Relaxed structures: Si2CGe

The amount of Bi in Si2CGe was varied, by putting it in place of one Ge atom in cells of 32 and 16 atoms. In each cell the atoms and the lattice relaxed.

Si2CGe (P-4m2), relaxed in LDA (CP2K):
{"group": "P-4m2", "cell": {"a": 3.392, "c": 5.043}, "sites": [["C", "1a", 0, 0, 0], ["Ge", "1c", 0.5, 0.5, 0.5], ["Si", "2g", 0, 0.5, 0.8039]]}

Bi substituting for Ge in Si2CGe (P-4m2), 12.5% Bi, relaxed in PBEsol (VASP):
{"group": "I-42m", "cell": {"a": 9.771, "c": 10.235}, "sites": [["Bi", "2a", 0, 0, 0], ["C", "16j", 0.0002, 0.2523, 0.7458], ["Ge", "2b", 0, 0, 0.5], ["Ge", "4c", 0, 0.5, 0], ["Ge", "8i", 0.2495, 0.2495, 0.9986], ["Si", "8i", 0.1258, 0.1258, 0.6501], ["Si", "8i", 0.1369, 0.1369, 0.1676], ["Si", "16j", 0.1225, 0.3743, 0.8489]]}

Bi substituting for Ge in Si2CGe (P-4m2), 12.5% Bi, relaxed in LDA (CP2K):
{"group": "I-42m", "cell": {"a": 9.708, "c": 10.103}, "sites": [["Bi", "2a", 0, 0, 0], ["C", "16j", 0.0002, 0.2521, 0.2538], ["Ge", "2b", 0, 0, 0.5], ["Ge", "4c", 0, 0.5, 0], ["Ge", "8i", 0.25, 0.25, 0.4989], ["Si", "8i", 0.1254, 0.1254, 0.6491], ["Si", "8i", 0.1366, 0.1366, 0.1656], ["Si", "16j", 0.1226, 0.3742, 0.85]]}

Bi substituting for Ge in Si2CGe (P-4m2), 25% Bi, relaxed in PBEsol (VASP):
16
Lattice="-0.0051 6.8354 -0.0242 6.8354 -0.0051 0.0242 3.3969 3.4334 -5.2959" pbc="T T T"
C 3.415 3.467 -5.283
C 3.394 6.873 -5.274
C 6.856 6.908 -5.283
Si 6.426 5.175 -4.453
Si 3.514 5.169 -4.324
Si 3.489 8.589 -4.302
Si 6.824 8.593 -4.302
Ge 8.571 8.484 -2.762
Ge 5.171 1.784 -2.623
Bi 8.352 4.965 -2.623
Ge 5.036 5.189 -2.508
Si 5.145 3.442 -0.968
Si 5.136 6.942 -0.993
Si 1.716 6.967 -0.97
Si 1.726 3.044 -0.817
C 3.425 0.012 0.004

Bi substituting for Ge in Si2CGe (P-4m2), 25% Bi, relaxed in LDA (CP2K):
16
Lattice="-0.0005 6.8008 -0.0118 6.8008 -0.0005 0.0118 3.3913 3.409 -5.2141" pbc="T T T"
C 3.408 3.441 -5.201
C 3.392 6.828 -5.181
C 6.839 6.871 -5.201
Si 6.432 5.146 -4.377
Si 3.511 5.132 -4.245
Si 3.461 8.536 -4.205
Si 6.794 8.547 -4.218
Ge 8.522 8.457 -2.71
Ge 5.137 1.76 -2.588
Bi 8.342 4.965 -2.588
Ge 5.033 5.146 -2.479
Si 5.123 3.417 -0.97
Si 1.707 6.935 -0.956
Si 5.112 6.885 -0.996
Si 1.722 3.056 -0.811
C 3.404 0.016 -0.008
